Relaxed structures: Mn2GaAl

In Mn2GaAl, the spins of the Mn atoms were started parallel, alternating in sign from one plane of Mn to the next, or absent. Indices refer to the conventional cell of the ordered crystal (Pmmm). On the tetragonal axes of the simpler crystal in which Al and Ga aren't told apart, (001) is of the type {100}, (010) is of the type {001} and (100) is of the type {100}. The atoms, the lattice and the sizes of the moments relaxed in each state.

Mn2GaAl (Pmmm), spins ferromagnetic, relaxed in PBE (GPAW):
{"group": "Pmmm", "cell": {"a": 2.735, "b": 3.581, "c": 5.461}, "sites": [["Al", "1c", 0, 0, 0.5], ["Ga", "1a", 0, 0, 0], ["Mn", "2t", 0.5, 0.5, 0.251]]}

Mn2GaAl (Pmmm), spins alternating (001) planes, relaxed in PBE (GPAW):
{"group": "Pmmm", "cell": {"a": 2.713, "b": 3.668, "c": 5.449}, "sites": [["Al", "1a", 0, 0, 0], ["Ga", "1c", 0, 0, 0.5], ["Mn", "2t", 0.5, 0.5, 0.2504]]}

Mn2GaAl (Pmmm), spins alternating (010) planes, relaxed in PBE (GPAW):
{"group": "Pmmm", "cell": {"a": 2.781, "b": 3.461, "c": 5.551}, "sites": [["Al", "1c", 0, 0, 0.5], ["Ga", "1a", 0, 0, 0], ["Mn", "2t", 0.5, 0.5, 0.2501]]}

Mn2GaAl (Pmmm), spins alternating (100) planes, relaxed in PBE (GPAW):
{"group": "Pmmm", "cell": {"a": 2.731, "b": 3.673, "c": 5.412}, "sites": [["Al", "1c", 0, 0, 0.5], ["Ga", "1a", 0, 0, 0], ["Mn", "2t", 0.5, 0.5, 0.2509]]}

Mn2GaAl (started in Pmmm), no spin, relaxed in PBE (GPAW) (doubtful):
{"group": "P4/mmm", "cell": {"a": 2.939, "c": 5.783}, "sites": [["Al", "1b", 0, 0, 0.5], ["Ga", "1a", 0, 0, 0], ["Mn", "2h", 0.5, 0.5, 0.2455]]}
